Relaxed structures: GaAlN2

In GaAlN2, one Ga atom in 8 was replaced by Si, Fe or Ge. All runs used one cell of 32 atoms, in which the atoms and the lattice relaxed.

Si substituting for Ga in GaAlN2 (Pmn21), 1 in 8, relaxed in PBEsol (VASP):
32
Lattice="0 5.4342 5.1107 0 -5.431 5.1073 6.2885 0.0016 5.109" pbc="T T T"
Al 1.584 -0.428 2.544
Si 0 2.253 2.536
N 0 0.562 3.146
N 3.162 0.379 3.2
Al 0 -4.995 5.131
Ga 1.572 -2.242 5.115
Al 3.144 0.438 5.105
Al 0 0.464 5.107
Ga 1.558 3.178 5.094
N 3.15 -3.202 5.682
N 0 2.232 5.713
N 3.138 2.23 5.684
N 1.56 -0.393 5.751
N 4.714 -0.409 5.751
N 0 -3.217 5.859
Ga 3.153 -3.194 7.642
Ga 3.135 2.239 7.644
Al 1.546 -0.445 7.658
Al 4.704 -0.426 7.653
Ga 0 2.258 7.657
N 1.444 -2.299 8.193
N 4.844 3.133 8.195
N 4.721 -2.206 8.273
N 0 0.417 8.341
N 3.127 0.381 8.309
N 1.568 3.227 8.275
Ga 4.716 -2.241 10.224
Al 3.145 0.44 10.214
Ga 4.73 3.179 10.203
N 1.574 -0.407 10.86
N 4.729 -0.391 10.86
Al 4.743 -0.443 12.767

Fe substituting for Ga in GaAlN2 (Pmn21), 1 in 8, spin-polarized, relaxed in PBEsol (VASP):
32
Lattice="0 5.4515 5.0917 0 -5.4515 5.0917 6.2936 0 5.0917" pbc="T T T"
Al 1.576 -0.441 2.543
Fe 0 2.252 2.54
N 0 0.393 3.188
N 3.148 0.414 3.182
Al 0 -5.009 5.095
Ga 1.577 -2.254 5.085
Al 0 0.443 5.09
Al 3.149 0.443 5.088
Ga 1.571 3.191 5.088
N 0 -3.213 5.68
N 3.146 -3.217 5.681
N 1.576 -0.41 5.729
N 4.721 -0.413 5.728
N 0 2.233 5.688
N 3.147 2.234 5.681
Ga 3.144 -3.196 7.629
Al 1.571 -0.441 7.636
Al 4.718 -0.441 7.635
Ga 0 2.261 7.638
Ga 3.149 2.256 7.629
N 1.579 -2.229 8.231
N 4.716 -2.235 8.227
N 1.577 3.216 8.227
N 4.714 3.222 8.231
N 0 0.413 8.278
N 3.146 0.414 8.274
Ga 4.717 -2.254 10.177
Al 3.145 0.443 10.18
Ga 4.722 3.191 10.18
N 1.573 -0.413 10.82
N 4.718 -0.41 10.821
Al 4.723 -0.441 12.728

Ge substituting for Ga in GaAlN2 (Pmn21), 1 in 8, relaxed in PBEsol (VASP):
32
Lattice="0 5.4564 5.1256 0 -5.4579 5.1272 6.3107 -0.0008 5.1264" pbc="T T T"
Ge 0 2.258 2.546
Al 1.591 -0.448 2.555
N 0 0.442 3.207
N 3.158 0.396 3.215
Al 0 -5.023 5.123
Ga 1.589 -2.247 5.106
Al 0 0.439 5.146
Al 3.159 0.442 5.125
Ga 1.575 3.195 5.133
N 3.153 -3.22 5.712
N 0 2.233 5.721
N 3.158 2.237 5.711
N 0 -3.217 5.754
N 1.581 -0.403 5.78
N 4.737 -0.405 5.775
Ga 3.163 -3.211 7.67
Al 1.575 -0.435 7.688
Al 4.72 -0.449 7.682
Ga 3.148 2.246 7.669
Ga 0 2.262 7.68
N 1.54 -2.259 8.273
N 4.73 -2.235 8.28
N 0 0.408 8.342
N 3.153 0.395 8.341
N 1.581 3.222 8.279
N 4.77 3.198 8.272
Ga 4.721 -2.248 10.233
Al 3.152 0.442 10.252
Ga 4.735 3.194 10.26
N 1.574 -0.405 10.901
N 4.73 -0.403 10.907
Al 4.736 -0.435 12.814
